Relaxed structures: Mn2NiAuSb2

Hydrostatic pressure was applied to Mn2NiAuSb2. The atoms and the lattice relaxed at each pressure.

Mn2NiAuSb2 (R3m), at 2 GPa, spin-polarized, relaxed in PBEsol:
{"group": "R3m", "cell": {"a": 4.254, "c": 21.22}, "sites": [["Au", "3a", 0, 0, 0.3766], ["Mn", "3a", 0, 0, 0.2453], ["Mn", "3a", 0, 0, 0.7576], ["Ni", "3a", 0, 0, 0.8735], ["Sb", "3a", 0, 0, 0.5064], ["Sb", "3a", 0, 0, 0.9906]]}

Mn2NiAuSb2 (R3m), at 4 GPa, spin-polarized, relaxed in PBEsol:
{"group": "R3m", "cell": {"a": 4.229, "c": 21.115}, "sites": [["Au", "3a", 0, 0, 0.3766], ["Mn", "3a", 0, 0, 0.2454], ["Mn", "3a", 0, 0, 0.7577], ["Ni", "3a", 0, 0, 0.8734], ["Sb", "3a", 0, 0, 0.5064], ["Sb", "3a", 0, 0, 0.9905]]}

Mn2NiAuSb2 (R3m), at 6 GPa, spin-polarized, relaxed in PBEsol:
{"group": "R3m", "cell": {"a": 4.205, "c": 21.022}, "sites": [["Au", "3a", 0, 0, 0.3767], ["Mn", "3a", 0, 0, 0.2455], ["Mn", "3a", 0, 0, 0.7577], ["Ni", "3a", 0, 0, 0.8734], ["Sb", "3a", 0, 0, 0.5065], ["Sb", "3a", 0, 0, 0.9903]]}

Mn2NiAuSb2 (R3m), at 8 GPa, spin-polarized, relaxed in PBEsol:
{"group": "R3m", "cell": {"a": 4.183, "c": 20.937}, "sites": [["Au", "3a", 0, 0, 0.6233], ["Mn", "3a", 0, 0, 0.2422], ["Mn", "3a", 0, 0, 0.7545], ["Ni", "3a", 0, 0, 0.1267], ["Sb", "3a", 0, 0, 0.0098], ["Sb", "3a", 0, 0, 0.4935]]}
